Relaxed structures: LaH3

Films of LaH3 with (110) faces were cut to different thicknesses. Each has the bulk's composition, and bare surfaces. The in-plane lattice was held at the bulk's, and all atoms relaxed.

LaH3 (Fm-3m), relaxed in PBEsol:
{"group": "Fm-3m", "cell": {"a": 5.501}, "sites": [["H", "4b", 0, 0, 0.5], ["H", "8c", 0.25, 0.25, 0.25], ["La", "4a", 0, 0, 0]]}

The (110) surface of LaH3 (Fm-3m), 5.8 Å film, relaxed in PBEsol:
12
Lattice="5.5008 0 0 0 3.8896 0 0 0 16.8896" pbc="T T F"
H 1.459 0 6.391
H 4.042 0 6.391
La 2.75 1.945 6.637
H 0 1.945 6.912
La 0 0 8.445
H 2.75 0 8.445
H 1.504 1.945 8.445
H 3.996 1.945 8.445
H 0 1.945 9.977
La 2.75 1.945 10.253
H 1.459 0 10.498
H 4.042 0 10.498

The (110) surface of LaH3 (Fm-3m), 7.8 Å film, relaxed in PBEsol:
16
Lattice="5.5008 0 0 0 3.8896 0 0 0 18.8345" pbc="T T F"
H 1.475 0 6.289
H 4.026 0 6.289
La 2.75 1.945 6.696
H 0 1.945 6.845
La 0 0 8.243
H 2.75 0 8.197
H 1.448 1.945 8.574
H 4.053 1.945 8.574
H 1.302 0 10.261
H 4.198 0 10.261
H 0 1.945 10.638
La 2.75 1.945 10.592
H 2.75 0 11.989
La 0 0 12.139
H 1.275 1.945 12.546
H 4.225 1.945 12.546

The (110) surface of LaH3 (Fm-3m), 9.7 Å film, relaxed in PBEsol:
20
Lattice="5.5008 0 0 0 3.8896 0 0 0 20.7793" pbc="T T F"
H 1.472 0 6.348
H 4.029 0 6.348
La 2.75 1.945 6.675
H 0 1.945 6.856
La 0 0 8.337
H 2.75 0 8.314
H 1.424 1.945 8.491
H 4.077 1.945 8.491
H 1.357 0 10.39
H 4.144 0 10.39
H 0 1.945 10.39
La 2.75 1.945 10.39
H 1.424 1.945 12.289
H 4.077 1.945 12.289
La 0 0 12.442
H 2.75 0 12.465
H 0 1.945 13.924
La 2.75 1.945 14.105
H 1.472 0 14.432
H 4.029 0 14.432

The (110) surface of LaH3 (Fm-3m), 11.7 Å film, relaxed in PBEsol:
24
Lattice="5.5008 0 0 0 3.8896 0 0 0 22.7241" pbc="T T F"
H 1.472 0 6.273
H 4.029 0 6.273
La 2.75 1.945 6.663
H 0 1.945 6.831
La 0 0 8.247
H 2.75 0 8.185
H 1.436 1.945 8.529
H 4.065 1.945 8.529
H 1.352 0 10.255
H 4.149 0 10.255
La 2.75 1.945 10.497
H 0 1.945 10.595
H 2.75 0 12.13
La 0 0 12.227
H 1.399 1.945 12.469
H 4.102 1.945 12.469
H 1.314 0 14.195
H 4.186 0 14.195
H 0 1.945 14.539
La 2.75 1.945 14.477
H 2.75 0 15.893
La 0 0 16.061
H 1.278 1.945 16.451
H 4.223 1.945 16.451
